Relaxed structures: MgScRhPt

One point defect at a time was put into MgScRhPt: Sc-on-Rh antisite; Pt vacancy. The perfect cell has 32 atoms. Its lattice was held, and the atoms relaxed.

MgScRhPt (F-43m), relaxed in r2SCAN+SOC:
{"group": "F-43m", "cell": {"a": 6.344}, "sites": [["Mg", "4b", 0, 0, 0.5], ["Pt", "4c", 0.25, 0.25, 0.25], ["Rh", "4d", 0.25, 0.25, 0.75], ["Sc", "4a", 0, 0, 0]]}

A neutral Sc-on-Rh antisite in MgScRhPt (F-43m), 32-atom cell, relaxed in r2SCAN:
{"group": "F-43m", "cell": {"a": 12.7}, "sites": [["Mg", "16e", 0.1195, 0.1195, 0.8805], ["Mg", "16e", 0.1276, 0.1276, 0.3724], ["Pt", "4a", 0, 0, 0], ["Pt", "4b", 0, 0, 0.5], ["Pt", "24g", 0.0071, 0.25, 0.75], ["Rh", "4c", 0.25, 0.25, 0.25], ["Rh", "24f", 0, 0, 0.2501], ["Sc", "4d", 0.25, 0.25, 0.75], ["Sc", "16e", 0.119, 0.119, 0.619], ["Sc", "16e", 0.1264, 0.1264, 0.1264]]}

A neutral Sc-on-Rh antisite in MgScRhPt (F-43m), 32-atom cell, relaxed in PBEsol:
{"group": "F-43m", "cell": {"a": 12.631}, "sites": [["Mg", "16e", 0.1198, 0.1198, 0.8802], ["Mg", "16e", 0.1275, 0.1275, 0.3725], ["Pt", "4a", 0, 0, 0], ["Pt", "4b", 0, 0, 0.5], ["Pt", "24g", 0.0067, 0.25, 0.75], ["Rh", "4c", 0.25, 0.25, 0.25], ["Rh", "24f", 0, 0, 0.2502], ["Sc", "4d", 0.25, 0.25, 0.75], ["Sc", "16e", 0.1191, 0.1191, 0.6191], ["Sc", "16e", 0.1263, 0.1263, 0.1263]]}

A neutral Sc-on-Rh antisite in MgScRhPt (F-43m), 32-atom cell, relaxed in r2SCAN+SOC:
{"group": "F-43m", "cell": {"a": 12.688}, "sites": [["Mg", "16e", 0.1196, 0.1196, 0.8804], ["Mg", "16e", 0.1275, 0.1275, 0.3725], ["Pt", "4a", 0, 0, 0], ["Pt", "4b", 0, 0, 0.5], ["Pt", "24g", 0.0069, 0.25, 0.75], ["Rh", "4c", 0.25, 0.25, 0.25], ["Rh", "24f", 0, 0, 0.2501], ["Sc", "4d", 0.25, 0.25, 0.75], ["Sc", "16e", 0.1191, 0.1191, 0.6191], ["Sc", "16e", 0.1264, 0.1264, 0.1264]]}

A neutral Pt vacancy in MgScRhPt (F-43m), 32-atom cell, relaxed in r2SCAN:
{"group": "F-43m", "cell": {"a": 12.7}, "sites": [["Mg", "16e", 0.1247, 0.1247, 0.8753], ["Mg", "16e", 0.1262, 0.1262, 0.3738], ["Pt", "4b", 0, 0, 0.5], ["Pt", "24g", 0.0003, 0.25, 0.25], ["Rh", "4c", 0.25, 0.25, 0.25], ["Rh", "4d", 0.25, 0.25, 0.75], ["Rh", "24f", 0, 0, 0.2517], ["Sc", "16e", 0.121, 0.121, 0.121], ["Sc", "16e", 0.125, 0.125, 0.625]]}

A neutral Pt vacancy in MgScRhPt (F-43m), 32-atom cell, relaxed in PBEsol:
{"group": "F-43m", "cell": {"a": 12.631}, "sites": [["Mg", "16e", 0.1239, 0.1239, 0.8761], ["Mg", "16e", 0.1261, 0.1261, 0.3739], ["Pt", "4b", 0, 0, 0.5], ["Pt", "24g", 0.0004, 0.25, 0.25], ["Rh", "4c", 0.25, 0.25, 0.25], ["Rh", "4d", 0.25, 0.25, 0.75], ["Rh", "24f", 0, 0, 0.2523], ["Sc", "16e", 0.1212, 0.1212, 0.1212], ["Sc", "16e", 0.1251, 0.1251, 0.6251]]}

A neutral Pt vacancy in MgScRhPt (F-43m), 32-atom cell, relaxed in r2SCAN+SOC:
{"group": "F-43m", "cell": {"a": 12.688}, "sites": [["Mg", "16e", 0.1248, 0.1248, 0.8752], ["Mg", "16e", 0.1263, 0.1263, 0.3737], ["Pt", "4b", 0, 0, 0.5], ["Pt", "24g", 0.0004, 0.25, 0.25], ["Rh", "4c", 0.25, 0.25, 0.25], ["Rh", "4d", 0.25, 0.25, 0.75], ["Rh", "24f", 0, 0, 0.2518], ["Sc", "16e", 0.121, 0.121, 0.121], ["Sc", "16e", 0.1249, 0.1249, 0.6249]]}
